Relaxed structures: Zr6PdSe2

Hydrostatic pressure was applied to Zr6PdSe2. The atoms and the lattice relaxed at each pressure.

Zr6PdSe2 (P-62m), relaxed in vdW-DF3-opt2 (Quantum ESPRESSO):
{"group": "P-62m", "cell": {"a": 7.496, "c": 3.672}, "sites": [["Pd", "1a", 0, 0, 0], ["Se", "2d", "1/3", "2/3", 0.5], ["Zr", "3f", 0, 0.4161, 0], ["Zr", "3g", 0, 0.7428, 0.5]]}

Zr6PdSe2 (P-62m), relaxed in r2SCAN+SOC (our DFT code):
{"group": "P-62m", "cell": {"a": 7.523, "c": 3.696}, "sites": [["Pd", "1a", 0, 0, 0], ["Se", "2d", "1/3", "2/3", 0.5], ["Zr", "3f", 0, 0.4169, 0], ["Zr", "3g", 0, 0.7441, 0.5]]}

Zr6PdSe2 (P-62m), at 5 GPa, relaxed in r2SCAN (our DFT code):
{"group": "P-62m", "cell": {"a": 7.435, "c": 3.649}, "sites": [["Pd", "1a", 0, 0, 0], ["Se", "2d", "1/3", "2/3", 0.5], ["Zr", "3f", 0, 0.4169, 0], ["Zr", "3g", 0, 0.743, 0.5]]}

Zr6PdSe2 (P-62m), at 5 GPa, relaxed in PBEsol (our DFT code):
{"group": "P-62m", "cell": {"a": 7.361, "c": 3.608}, "sites": [["Pd", "1a", 0, 0, 0], ["Se", "2d", "1/3", "2/3", 0.5], ["Zr", "3f", 0, 0.4165, 0], ["Zr", "3g", 0, 0.7416, 0.5]]}

Zr6PdSe2 (P-62m), at 5 GPa, relaxed in vdW-DF3-opt2 (Quantum ESPRESSO):
{"group": "P-62m", "cell": {"a": 7.406, "c": 3.626}, "sites": [["Pd", "1a", 0, 0, 0], ["Se", "2d", "1/3", "2/3", 0.5], ["Zr", "3f", 0, 0.4161, 0], ["Zr", "3g", 0, 0.7416, 0.5]]}

Zr6PdSe2 (P-62m), at 5 GPa, relaxed in r2SCAN+SOC (our DFT code):
{"group": "P-62m", "cell": {"a": 7.434, "c": 3.649}, "sites": [["Pd", "1a", 0, 0, 0], ["Se", "2d", "1/3", "2/3", 0.5], ["Zr", "3f", 0, 0.4168, 0], ["Zr", "3g", 0, 0.743, 0.5]]}

Zr6PdSe2 (P-62m), at 5 GPa, relaxed in HSE06 (our DFT code):
{"group": "P-62m", "cell": {"a": 7.4, "c": 3.641}, "sites": [["Pd", "1a", 0, 0, 0], ["Se", "2d", "1/3", "2/3", 0.5], ["Zr", "3f", 0, 0.4172, 0], ["Zr", "3g", 0, 0.7431, 0.5]]}

Zr6PdSe2 (P-62m), at 10 GPa, relaxed in r2SCAN (our DFT code):
{"group": "P-62m", "cell": {"a": 7.359, "c": 3.608}, "sites": [["Pd", "1a", 0, 0, 0], ["Se", "2d", "1/3", "2/3", 0.5], ["Zr", "3f", 0, 0.4168, 0], ["Zr", "3g", 0, 0.742, 0.5]]}

Zr6PdSe2 (P-62m), at 10 GPa, relaxed in PBEsol (our DFT code):
{"group": "P-62m", "cell": {"a": 7.288, "c": 3.568}, "sites": [["Pd", "1a", 0, 0, 0], ["Se", "2d", "1/3", "2/3", 0.5], ["Zr", "3f", 0, 0.4164, 0], ["Zr", "3g", 0, 0.7406, 0.5]]}

Zr6PdSe2 (P-62m), at 10 GPa, relaxed in vdW-DF3-opt2 (Quantum ESPRESSO):
{"group": "P-62m", "cell": {"a": 7.331, "c": 3.585}, "sites": [["Pd", "1a", 0, 0, 0], ["Se", "2d", "1/3", "2/3", 0.5], ["Zr", "3f", 0, 0.416, 0], ["Zr", "3g", 0, 0.7407, 0.5]]}

Zr6PdSe2 (P-62m), at 10 GPa, relaxed in r2SCAN+SOC (our DFT code):
{"group": "P-62m", "cell": {"a": 7.358, "c": 3.608}, "sites": [["Pd", "1a", 0, 0, 0], ["Se", "2d", "1/3", "2/3", 0.5], ["Zr", "3f", 0, 0.4168, 0], ["Zr", "3g", 0, 0.7421, 0.5]]}

Zr6PdSe2 (P-62m), at 10 GPa, relaxed in HSE06 (our DFT code):
{"group": "P-62m", "cell": {"a": 7.327, "c": 3.6}, "sites": [["Pd", "1a", 0, 0, 0], ["Se", "2d", "1/3", "2/3", 0.5], ["Zr", "3f", 0, 0.4171, 0], ["Zr", "3g", 0, 0.7422, 0.5]]}

Zr6PdSe2 (P-62m), at 15 GPa, relaxed in r2SCAN (our DFT code):
{"group": "P-62m", "cell": {"a": 7.293, "c": 3.57}, "sites": [["Pd", "1a", 0, 0, 0], ["Se", "2d", "1/3", "2/3", 0.5], ["Zr", "3f", 0, 0.4167, 0], ["Zr", "3g", 0, 0.7412, 0.5]]}

Zr6PdSe2 (P-62m), at 15 GPa, relaxed in PBEsol (our DFT code):
{"group": "P-62m", "cell": {"a": 7.224, "c": 3.533}, "sites": [["Pd", "1a", 0, 0, 0], ["Se", "2d", "1/3", "2/3", 0.5], ["Zr", "3f", 0, 0.4164, 0], ["Zr", "3g", 0, 0.7398, 0.5]]}

Zr6PdSe2 (P-62m), at 15 GPa, relaxed in vdW-DF3-opt2 (Quantum ESPRESSO):
{"group": "P-62m", "cell": {"a": 7.264, "c": 3.548}, "sites": [["Pd", "1a", 0, 0, 0], ["Se", "2d", "1/3", "2/3", 0.5], ["Zr", "3f", 0, 0.416, 0], ["Zr", "3g", 0, 0.7398, 0.5]]}

Zr6PdSe2 (P-62m), at 15 GPa, relaxed in r2SCAN+SOC (our DFT code):
{"group": "P-62m", "cell": {"a": 7.291, "c": 3.572}, "sites": [["Pd", "1a", 0, 0, 0], ["Se", "2d", "1/3", "2/3", 0.5], ["Zr", "3f", 0, 0.4167, 0], ["Zr", "3g", 0, 0.7412, 0.5]]}

Zr6PdSe2 (P-62m), at 15 GPa, relaxed in HSE06 (our DFT code):
{"group": "P-62m", "cell": {"a": 7.264, "c": 3.563}, "sites": [["Pd", "1a", 0, 0, 0], ["Se", "2d", "1/3", "2/3", 0.5], ["Zr", "3f", 0, 0.4169, 0], ["Zr", "3g", 0, 0.7413, 0.5]]}
